Tetragonal Ti2MnIr2CuGa2 from first principles

The starting structure is a calculated one from the Open Quantum Materials Database.

Structure relaxed by r2SCAN in our DFT code. Relaxed separately: the hybrid HSE06 (our DFT code), PBEsol (our DFT code) and the machine-learned potential MACE-MPA-0.

Computing times, on virtual CPUs of a shared Intel Xeon server
Method | k-points | One run
r2SCAN (our DFT code) | 9×9×6 | 5.4 min on 1 CPU
PBEsol (our DFT code) | 9×9×6 | 3 min on 1 CPU
r2SCAN (our DFT code, second run) | 9×9×6 | 4 min on 1 CPU
MGGAC (VASP) | 9×9×6 | not given
HSE06 (our DFT code) | 7×7×5 | 3.1 min on 6 CPUs
HISS (our DFT code) | 7×7×5 | 2.3 min on 8 CPUs
MACE-MPA-0 | n/a | under 1 s on 1 CPU
PBEsol+DMFT (w2dynamics) | 10×10×8 | not given
One run is the wall time to compute the 8-atom cell from scratch, at fixed geometry with those k-points, plus any analysis of its bands, orbitals and charges, which differs between methods. DMFT's k-points and times are for primitive cells, which can have fewer atoms, and one run covers its bands and all the iterations of its loop.

The properties listed below are for a state with no moment on Mn. The formation energy's elemental references include antiferromagnetic fcc Mn. HSE06 tends to make a metal's bands too wide and its moments too large, so a GGA is often nearer to measurement. The density of states is a broadened average over interpolated bands, and can be 20% or more from the value at the Fermi level itself.

The crystal is tetragonal (P-4m2). Its primitive cell in extended XYZ format, in Å:
8
Lattice="4.2278 0 0 0 4.2278 0 0 0 6.0947" pbc="T T T"
Ti 0 2.114 1.465
Ti 2.114 0 4.63
Mn 0 0 0
Cu 2.114 2.114 3.047
Ga 0 2.114 4.586
Ga 2.114 0 1.509
Ir 2.114 2.114 0
Ir 0 0 3.047

Property | r2SCAN | HSE06 | PBEsol | MACE-MPA-0
Formation energy (eV/atom) | −0.607 | −0.549 | −0.596 | −0.551
Volume per atom (Å³) | 13.62 | 13.62 | 13.43 | 14.07
Bulk modulus (GPa) | n/a | n/a | 217 | 170
Density of states at E_F (states/eV per atom) | 0.29 | 0.24 | 0.31 | n/a
Shear modulus (GPa) | n/a | n/a | 89 | 61
Debye temperature from elasticity (K) | n/a | n/a | 391 | 328
Highest phonon at Γ (cm⁻¹) | 315 | n/a | 309 | 250

It has no band gap in r2SCAN. It has none in HSE06 or HISS either. Dynamical mean-field theory (PBEsol+DMFT in w2dynamics; U = 6 eV and J = 0.76 eV on Mn d; U = 3.7 eV and J = 0.57 eV on Ti d) describes the paramagnet at 600 K. Such results depend on U and J. The paramagnet is a Fermi liquid. It has a mass enhancement of 1.2 and no large unscreened d moment.

At 0 K, r2SCAN finds no imaginary vibration at the zone centre.